Relaxed structures: Mg2CdZn3S6

One point defect at a time was put into Mg2CdZn3S6: Cd-on-Mg antisite (site 2 of 2); S vacancy (next to 4 Zn); Cd interstitial. The perfect cell has 24 atoms. Its lattice was held, and the atoms relaxed.

Mg2CdZn3S6 (Cm), relaxed in HSE06 (our DFT code):
{"group": "Cm", "cell": {"a": 20.609, "b": 3.943, "c": 6.42, "beta": 90.01}, "sites": [["Cd", "2a", 0.4423, 0, 0.5025], ["Mg", "2a", 0.0566, 0.5, 0.9998], ["Mg", "2a", 0.1155, 0, 0.4997], ["S", "2a", 0.0586, 0.5, 0.3793], ["S", "2a", 0.116, 0, 0.8806], ["S", "2a", 0.2263, 0, 0.3678], ["S", "2a", 0.2768, 0.5, 0.8682], ["S", "2a", 0.3811, 0.5, 0.3628], ["S", "2a", 0.4409, 0, 0.8968], ["Zn", "2a", 0.2251, 0, 0.9978], ["Zn", "2a", 0.2761, 0.5, 0.4972], ["Zn", "2a", 0.3844, 0.5, 0.9975]]}

Mg2CdZn3S6 (Cm), relaxed in r2SCAN+SOC (our DFT code):
{"group": "Cm", "cell": {"a": 20.548, "b": 3.923, "c": 6.401, "beta": 90.01}, "sites": [["Cd", "2a", 0.0582, 0.5, 0.5032], ["Mg", "2a", 0.3842, 0.5, 0.5], ["Mg", "2a", 0.4434, 0, 0.9999], ["S", "2a", 0.0596, 0.5, 0.8981], ["S", "2a", 0.1196, 0, 0.3614], ["S", "2a", 0.2231, 0, 0.8672], ["S", "2a", 0.2732, 0.5, 0.3668], ["S", "2a", 0.3832, 0.5, 0.8812], ["S", "2a", 0.4416, 0, 0.3798], ["Zn", "2a", 0.116, 0, 0.9973], ["Zn", "2a", 0.2239, 0, 0.4972], ["Zn", "2a", 0.2744, 0.5, 0.9979]]}

Mg2CdZn3S6 (started in Cm), relaxed in AM05 (SIESTA):
24
Lattice="-0.0007 3.9296 6.3654 0.0007 3.9296 -6.3654 -10.2703 -1.9648 0.0012" pbc="T T T"
S -7.825 1.966 -4.066
S -4.699 3.93 -4.03
Zn -5.688 1.965 -3.2
Cd -9.056 3.93 -3.163
Mg -2.396 3.93 -3.192
S -5.681 1.965 -0.843
S -5.681 5.894 -0.843
S -9.007 0.001 -0.652
S -2.423 -0.001 -0.737
S -9.007 3.93 -0.652
S -2.423 3.928 -0.737
Zn -4.652 0 -0.014
Zn -7.873 1.965 -0.027
Mg -1.147 1.963 -0.012
Zn -4.652 3.929 -0.014
Zn -7.873 5.895 -0.027
Mg -1.147 5.893 -0.012
S -7.825 1.966 2.299
S -4.7 3.93 2.335
S -1.173 1.965 2.437
S -1.173 5.894 2.437
Zn -5.689 1.965 3.166
Cd -9.056 3.93 3.202
Mg -2.396 3.93 3.174

A neutral Cd-on-Mg antisite (site 2 of 2) in Mg2CdZn3S6 (Cm), 24-atom cell, relaxed in HSE06 (our DFT code):
24
Lattice="0.0007 3.9431 6.4202 -0.0007 3.9431 -6.4202 -10.3045 -1.9715 -0.001" pbc="T T T"
S -7.864 1.965 -4.099
S -4.738 3.942 -4.092
Zn -5.71 1.966 -3.229
Cd -9.086 3.949 -3.194
Cd -2.395 3.943 -3.201
S -5.708 1.977 -0.854
S -5.707 5.908 -0.852
S -9.081 -0.001 -0.664
S -9.081 3.944 -0.671
S -2.399 3.942 -0.683
Zn -4.648 0.001 -0.037
Zn -7.923 1.973 -0.022
Mg -1.157 1.964 -0.001
Zn -4.655 3.942 0.003
Zn -7.922 5.913 -0.021
Mg -1.157 5.922 -0.008
S -7.848 1.979 2.318
S -1.161 2.025 2.421
S -4.67 3.944 2.375
S -1.166 5.861 2.415
Zn -5.701 1.977 3.193
Cd -9.1 3.937 3.234
Mg -2.384 3.943 3.212
S -2.393 3.944 5.656

A neutral Cd-on-Mg antisite (site 2 of 2) in Mg2CdZn3S6 (Cm), 24-atom cell, relaxed in PBEsol (our DFT code) (doubtful: it relaxed to a cell whose proportions differ from the given one's by over 8%):
24
Lattice="-0.0004 3.902 6.36 0.0006 3.902 -6.36 -10.231 -1.9513 0.0008" pbc="T T T"
S -7.794 1.946 -4.067
S -4.714 3.901 -4.053
Zn -5.669 1.946 -3.194
Cd -9.01 3.906 -3.156
Cd -2.388 3.902 -3.168
S -2.409 0.001 -0.75
S -5.669 1.955 -0.849
S -5.667 5.849 -0.848
S -8.991 0 -0.652
S -8.991 3.902 -0.657
S -2.413 3.901 -0.672
Zn -4.631 0 -0.03
Mg -1.143 1.941 -0.011
Zn -7.852 1.952 -0.022
Zn -4.643 3.901 0.001
Zn -7.851 5.852 -0.022
Mg -1.142 5.863 -0.016
S -7.783 1.956 2.291
S -4.664 3.903 2.342
S -1.138 1.995 2.408
S -1.142 5.809 2.403
Zn -5.662 1.955 3.168
Cd -9.02 3.898 3.209
Mg -2.383 3.902 3.176

A neutral Cd-on-Mg antisite (site 2 of 2) in Mg2CdZn3S6 (Cm), 24-atom cell, relaxed in r2SCAN (our DFT code):
24
Lattice="-0.0006 3.9237 6.402 0.0006 3.9237 -6.402 -10.2746 -1.9618 0.001" pbc="T T T"
S -7.825 1.954 -4.096
S -4.736 3.922 -4.087
Zn -5.691 1.955 -3.219
Cd -9.05 3.929 -3.179
Cd -2.4 3.924 -3.188
S -5.693 1.968 -0.858
S -5.691 5.879 -0.856
S -9.043 0 -0.651
S -9.045 3.924 -0.658
S -2.408 3.923 -0.674
Zn -4.645 0.001 -0.036
Zn -7.89 1.964 -0.021
Mg -1.153 1.953 -0.001
Zn -4.653 3.923 0.004
Zn -7.889 5.883 -0.021
Mg -1.153 5.894 -0.007
S -7.813 1.97 2.304
S -1.153 2.015 2.418
S -4.667 3.925 2.362
S -1.159 5.832 2.412
Zn -5.684 1.968 3.184
Cd -9.066 3.919 3.233
Mg -2.386 3.924 3.206
S -2.404 3.925 5.645

A neutral Cd-on-Mg antisite (site 2 of 2) in Mg2CdZn3S6 (Cm), 24-atom cell, relaxed in r2SCAN+SOC (our DFT code):
24
Lattice="-0.0004 3.9233 6.4015 0.0004 3.9233 -6.4015 -10.274 -1.9616 0.0006" pbc="T T T"
S -7.825 1.954 -4.096
S -4.736 3.922 -4.087
Zn -5.691 1.955 -3.219
Cd -9.049 3.928 -3.179
Cd -2.4 3.923 -3.189
S -5.693 1.968 -0.858
S -5.691 5.879 -0.856
S -9.043 0 -0.651
S -9.044 3.924 -0.659
S -2.408 3.922 -0.675
Zn -4.645 0.001 -0.036
Zn -7.89 1.964 -0.021
Mg -1.153 1.954 0
Zn -4.652 3.922 0.003
Zn -7.889 5.883 -0.021
Mg -1.153 5.893 -0.008
S -7.813 1.97 2.304
S -1.153 2.015 2.419
S -4.666 3.924 2.361
S -1.159 5.832 2.411
Zn -5.684 1.968 3.184
Cd -9.066 3.919 3.232
Mg -2.385 3.924 3.206
S -2.403 3.925 5.645

A neutral Cd-on-Mg antisite (site 2 of 2) in Mg2CdZn3S6 (Cm), 24-atom cell, relaxed in AM05 (SIESTA):
24
Lattice="-0.0007 3.9296 6.3654 0.0007 3.9296 -6.3654 -10.2703 -1.9648 0.0012" pbc="T T T"
S -7.828 1.962 -4.071
S -4.742 3.929 -4.049
Zn -5.697 1.963 -3.199
Cd -9.036 3.932 -3.161
Cd -2.4 3.929 -3.187
S -5.685 1.969 -0.847
S -5.684 5.89 -0.845
S -9.005 0 -0.652
S -2.427 0 -0.735
S -9.005 3.93 -0.655
S -2.432 3.928 -0.68
Zn -4.658 0.001 -0.029
Zn -7.875 1.966 -0.029
Mg -1.143 1.958 -0.015
Zn -4.664 3.929 0
Zn -7.874 5.894 -0.03
Mg -1.143 5.899 -0.021
S -7.821 1.969 2.294
S -4.704 3.931 2.346
S -1.139 2.006 2.424
S -1.142 5.852 2.419
Zn -5.692 1.968 3.168
Cd -9.046 3.928 3.208
Mg -2.403 3.93 3.179

A neutral S vacancy (next to 4 Zn) in Mg2CdZn3S6 (Cm), 24-atom cell, relaxed in HSE06 (our DFT code):
23
Lattice="0.0007 3.9431 6.4202 -0.0007 3.9431 -6.4202 -10.3045 -1.9715 -0.001" pbc="T T T"
S -7.894 1.972 -4.14
S -4.732 3.849 -3.919
Cd -9.086 4.014 -3.323
Mg -2.399 3.936 -3.209
Zn -6.027 1.969 -2.609
S -5.75 5.92 -0.882
S -9.084 0.005 -0.776
S -9.057 3.939 -0.784
S -2.427 0.004 -0.724
S -2.434 3.937 -0.739
Zn -7.534 1.964 -0.439
Mg -1.128 1.98 0.009
Zn -8.014 5.921 -0.048
Mg -1.094 5.905 -0.035
Zn -4.522 -0.331 0.222
Zn -4.526 4.277 0.217
S -7.788 1.971 2.051
S -1.247 1.985 2.441
S -1.236 5.901 2.409
S -4.744 4.036 2.495
Zn -5.714 1.968 3.084
Cd -9.087 3.873 3.102
Mg -2.425 3.951 3.226

A neutral S vacancy (next to 4 Zn) in Mg2CdZn3S6 (Cm), 24-atom cell, relaxed in PBEsol (our DFT code) (doubtful: it relaxed to a cell whose proportions differ from the given one's by over 8%):
23
Lattice="-0.0004 3.902 6.36 0.0006 3.902 -6.36 -10.231 -1.9513 0.0008" pbc="T T T"
S -7.825 1.953 -4.103
S -4.733 3.793 -3.871
Cd -9.003 3.984 -3.289
Mg -2.395 3.889 -3.179
Zn -5.98 1.953 -2.594
S -5.725 5.857 -0.886
S -8.979 0.02 -0.767
S -8.956 3.888 -0.773
S -2.44 0.008 -0.699
S -2.454 3.888 -0.716
Zn -7.433 1.949 -0.457
Mg -1.102 1.961 0.008
Mg -1.082 5.839 -0.047
Zn -7.947 5.86 -0.049
Zn -4.519 -0.333 0.227
Zn -4.528 4.23 0.22
S -7.717 1.951 2
S -1.219 1.965 2.437
S -1.203 5.836 2.394
S -4.75 4.011 2.483
Zn -5.683 1.948 3.063
Cd -9.004 3.822 3.073
Mg -2.426 3.913 3.198

A neutral S vacancy (next to 4 Zn) in Mg2CdZn3S6 (Cm), 24-atom cell, relaxed in r2SCAN (our DFT code):
23
Lattice="-0.0006 3.9237 6.402 0.0006 3.9237 -6.402 -10.2746 -1.9618 0.001" pbc="T T T"
S -7.861 1.963 -4.139
S -4.73 3.822 -3.902
Cd -9.048 4.006 -3.316
Mg -2.398 3.913 -3.192
Zn -6.025 1.96 -2.597
S -5.74 5.89 -0.886
S -9.046 0.01 -0.77
S -9.019 3.917 -0.779
S -2.438 0.004 -0.711
S -2.449 3.916 -0.727
Zn -7.477 1.957 -0.466
Zn -7.987 5.892 -0.051
Mg -1.123 1.97 0.013
Mg -1.09 5.874 -0.035
Zn -4.518 -0.345 0.235
Zn -4.523 4.272 0.231
S -7.742 1.962 2.016
S -1.243 1.976 2.442
S -1.228 5.87 2.407
S -4.746 4.024 2.494
Zn -5.698 1.958 3.076
Cd -9.047 3.843 3.092
Mg -2.428 3.933 3.224

A neutral S vacancy (next to 4 Zn) in Mg2CdZn3S6 (Cm), 24-atom cell, relaxed in r2SCAN+SOC (our DFT code):
23
Lattice="-0.0004 3.9233 6.4015 0.0004 3.9233 -6.4015 -10.274 -1.9616 0.0006" pbc="T T T"
S -7.862 1.963 -4.139
S -4.73 3.822 -3.902
Cd -9.048 4.006 -3.316
Mg -2.398 3.914 -3.192
Zn -6.026 1.958 -2.597
S -5.74 5.889 -0.886
S -9.045 0.01 -0.77
S -9.018 3.917 -0.779
S -2.438 0.004 -0.711
S -2.449 3.916 -0.727
Zn -7.476 1.957 -0.466
Zn -7.987 5.892 -0.051
Mg -1.123 1.97 0.012
Mg -1.09 5.873 -0.034
Zn -4.518 -0.345 0.235
Zn -4.523 4.271 0.23
S -7.742 1.962 2.015
S -1.242 1.976 2.441
S -1.227 5.87 2.407
S -4.746 4.023 2.494
Zn -5.697 1.957 3.075
Cd -9.047 3.842 3.092
Mg -2.427 3.933 3.224

A neutral S vacancy (next to 4 Zn) in Mg2CdZn3S6 (Cm), 24-atom cell, relaxed in AM05 (SIESTA):
23
Lattice="-0.0007 3.9296 6.3654 0.0007 3.9296 -6.3654 -10.2703 -1.9648 0.0012" pbc="T T T"
S -7.815 1.969 -4.089
S -4.775 3.821 -3.873
Cd -8.995 4.005 -3.292
Mg -2.411 3.909 -3.206
Zn -5.984 1.983 -2.51
S -5.761 5.898 -0.896
S -8.983 0.029 -0.766
S -8.97 3.918 -0.767
S -2.482 0.02 -0.699
S -2.503 3.892 -0.719
Zn -7.45 1.97 -0.445
Mg -1.102 5.872 -0.079
Mg -1.097 1.973 0.012
Zn -7.978 5.906 -0.04
Zn -4.574 -0.318 0.215
Zn -4.602 4.215 0.193
S -7.738 1.97 1.994
S -1.187 5.871 2.39
S -1.194 1.976 2.464
S -4.795 4.045 2.48
Zn -5.699 1.968 3.065
Cd -9.013 3.867 3.068
Mg -2.449 3.938 3.175

A neutral Cd interstitial in Mg2CdZn3S6 (Cm), 24-atom cell, relaxed in HSE06 (our DFT code):
25
Lattice="0.0007 3.9431 6.4202 -0.0007 3.9431 -6.4202 -10.3045 -1.9715 -0.001" pbc="T T T"
S -4.662 3.944 -4.063
S -7.803 1.995 -4.003
Mg -2.392 3.951 -3.253
Cd -9.134 4.051 -3.277
Zn -5.662 1.997 -3.166
Cd -10.275 1.963 -1.845
S -5.709 1.954 -0.812
S -2.601 3.93 -0.752
S -5.66 5.93 -0.825
S -9.022 -0.127 -0.612
S -8.992 4.057 -0.579
Mg -1.228 1.959 -0.059
Mg -1.22 5.912 -0.066
Zn -4.615 0.004 -0.008
Zn -7.899 1.945 -0.032
Zn -4.759 3.935 0.073
Zn -7.781 5.926 0.114
S -7.775 1.957 2.298
S -1.266 2.034 2.329
S -1.25 5.871 2.33
S -4.727 3.948 2.417
Cd -9.095 3.852 3.094
Mg -2.432 3.955 3.141
Zn -5.642 1.952 3.248
S -2.402 3.939 5.584

A neutral Cd interstitial in Mg2CdZn3S6 (Cm), 24-atom cell, relaxed in PBEsol (our DFT code) (doubtful: it relaxed to a cell whose proportions differ from the given one's by over 8%):
25
Lattice="-0.0004 3.902 6.36 0.0006 3.902 -6.36 -10.231 -1.9513 0.0008" pbc="T T T"
S -4.669 3.899 -4.039
S -7.763 1.971 -3.95
Mg -2.411 3.907 -3.223
Cd -9.033 4.036 -3.206
Zn -5.636 1.973 -3.131
Cd -10.22 1.943 -1.842
S -5.681 1.932 -0.811
S -5.615 5.873 -0.826
S -2.621 3.885 -0.735
S -8.929 -0.148 -0.608
S -8.896 4.027 -0.58
Zn -7.864 1.921 -0.074
Mg -1.198 1.954 -0.064
Mg -1.194 5.835 -0.08
Zn -4.595 0.01 -0.014
Zn -4.757 3.891 0.07
Zn -7.696 5.861 0.131
S -7.7 1.939 2.236
S -1.217 2.003 2.332
S -1.203 5.822 2.321
S -4.712 3.912 2.387
Cd -9.005 3.784 3.112
Mg -2.415 3.918 3.115
Zn -5.608 1.937 3.215
S -2.405 3.902 5.551

A neutral Cd interstitial in Mg2CdZn3S6 (Cm), 24-atom cell, relaxed in r2SCAN (our DFT code):
25
Lattice="-0.0006 3.9237 6.402 0.0006 3.9237 -6.402 -10.2746 -1.9618 0.001" pbc="T T T"
S -4.657 3.924 -4.057
S -7.77 1.987 -3.991
Cd -9.106 4.036 -3.252
Zn -5.644 1.988 -3.154
Mg -2.388 3.931 -3.239
Cd -10.238 1.953 -1.835
S -5.696 1.943 -0.814
S -5.642 5.902 -0.829
S -2.61 3.909 -0.749
S -8.981 -0.135 -0.597
S -8.95 4.043 -0.566
Mg -1.219 1.952 -0.065
Mg -1.212 5.878 -0.074
Zn -4.609 0.005 -0.006
Zn -7.874 1.934 -0.035
Zn -4.756 3.915 0.071
Zn -7.741 5.896 0.123
S -7.742 1.946 2.283
S -1.263 2.025 2.322
S -1.247 5.842 2.319
S -4.727 3.93 2.402
Cd -9.068 3.83 3.101
Mg -2.436 3.937 3.133
Zn -5.628 1.942 3.238
S -2.409 3.92 5.57

A neutral Cd interstitial in Mg2CdZn3S6 (Cm), 24-atom cell, relaxed in r2SCAN+SOC (our DFT code):
25
Lattice="-0.0004 3.9233 6.4015 0.0004 3.9233 -6.4015 -10.274 -1.9616 0.0006" pbc="T T T"
S -4.655 3.924 -4.057
S -7.77 1.988 -3.991
Cd -9.108 4.036 -3.251
Zn -5.644 1.988 -3.153
Mg -2.386 3.931 -3.239
Cd -10.236 1.952 -1.834
S -5.696 1.943 -0.814
S -5.642 5.902 -0.829
S -2.611 3.908 -0.75
S -8.981 -0.135 -0.599
S -8.949 4.042 -0.565
Mg -1.219 1.952 -0.066
Mg -1.212 5.876 -0.075
Zn -4.609 0.005 -0.006
Zn -7.873 1.934 -0.034
Zn -4.756 3.914 0.07
Zn -7.741 5.896 0.122
S -7.742 1.945 2.284
S -1.263 2.026 2.32
S -1.246 5.841 2.319
S -4.728 3.929 2.402
Cd -9.066 3.831 3.098
Mg -2.436 3.937 3.133
Zn -5.627 1.942 3.237
S -2.409 3.919 5.57

A neutral Cd interstitial in Mg2CdZn3S6 (Cm), 24-atom cell, relaxed in AM05 (SIESTA):
25
Lattice="-0.0007 3.9296 6.3654 0.0007 3.9296 -6.3654 -10.2703 -1.9648 0.0012" pbc="T T T"
S -4.719 3.925 -4.049
S -7.809 1.982 -3.934
Mg -2.453 3.94 -3.221
Cd -9.038 4.079 -3.182
Zn -5.666 1.985 -3.132
Cd -0.009 3.92 -1.874
S -5.708 1.94 -0.809
S -5.628 5.916 -0.833
S -2.657 3.91 -0.715
S -8.938 -0.16 -0.61
S -8.895 4.064 -0.573
Zn -7.92 1.933 -0.115
Mg -1.19 1.98 -0.067
Mg -1.183 5.861 -0.091
Zn -4.611 0.009 -0.024
Zn -4.809 3.916 0.067
Zn -7.703 5.906 0.145
S -7.734 1.95 2.21
S -1.186 5.878 2.34
S -1.199 2.014 2.357
S -4.744 3.943 2.39
Cd -9.014 3.792 3.133
Mg -2.42 3.952 3.113
Zn -5.645 1.955 3.202
S -2.412 3.929 5.568
